Crystal record: InAl6P6Sb (R3m)

InAl6P6Sb was modelled from GaAl6P6Sb (R3m; itself made from AlP by substitution) by replacing Ga by In.

Method
Structure relaxed by r2SCAN in the program VASP. Also run on that structure: the hybrid HSE06 (VASP). Relaxed separately: PBEsol (VASP) and the machine-learned potential PET-OMAD-S.

Computing times, on virtual CPUs of a shared Intel Xeon server
Method | k-points | One run
r2SCAN (VASP) | 9×9×9 | 3.5 min on 16 CPUs
PBEsol (VASP) | 9×9×9 | 2.6 min on 12 CPUs
TASK (VASP) | 9×9×9 | 8.1 min on 8 CPUs
HSE06 (VASP) | 5×5×5 | 98 min on 16 CPUs
PET-OMAD-S | n/a | under 1 s on 1 CPU
One run is the wall time to compute the 14-atom cell from scratch, at fixed geometry with those k-points, plus any analysis of its bands, orbitals and charges, which differs between methods.

Spin-orbit coupling is left out of the properties listed below, though the crystal holds Sb. The formation energy's elemental references include orthorhombic P. The density of states is a broadened average over interpolated bands, and can be 20% or more from the value at the Fermi level itself.

Properties
Property | Method and value
Band gap (eV) | r2SCAN gives 0.22, HSE06 gives 0.55, PBEsol gives 0.00
Formation energy (eV/atom) | r2SCAN gives −0.571, PBEsol gives −0.410, PET-OMAD-S gives −0.414
Volume per atom (Å³) | r2SCAN gives 22.36, PBEsol gives 22.25, PET-OMAD-S gives 22.19
Bulk modulus (GPa) | PET-OMAD-S gives 74
Density of states within 0.4 eV of E_F (states/eV per atom) | PBEsol gives 0.05

Stability
At 0 K, PET-OMAD-S finds no imaginary vibration in a supercell of 56 atoms.

Structure
The crystal is trigonal (R3m). Its primitive cell in extended XYZ format, in Å:
14
Lattice="1.9889 3.445 0 -1.9889 3.445 0 0 -2.2966 22.8398" pbc="T T T"
Al 0 4.593 22.78
Al 0 0 19.664
Al 0 2.297 16.545
Al 0 0 9.937
Al 0 2.297 6.168
Al 0 4.593 3.056
P 0 0 22.036
P 0 2.297 18.919
P 0 4.593 15.811
P 0 0 12.281
P 0 4.593 5.429
P 0 0 2.312
In 0 4.593 13.253
Sb 0 2.297 8.819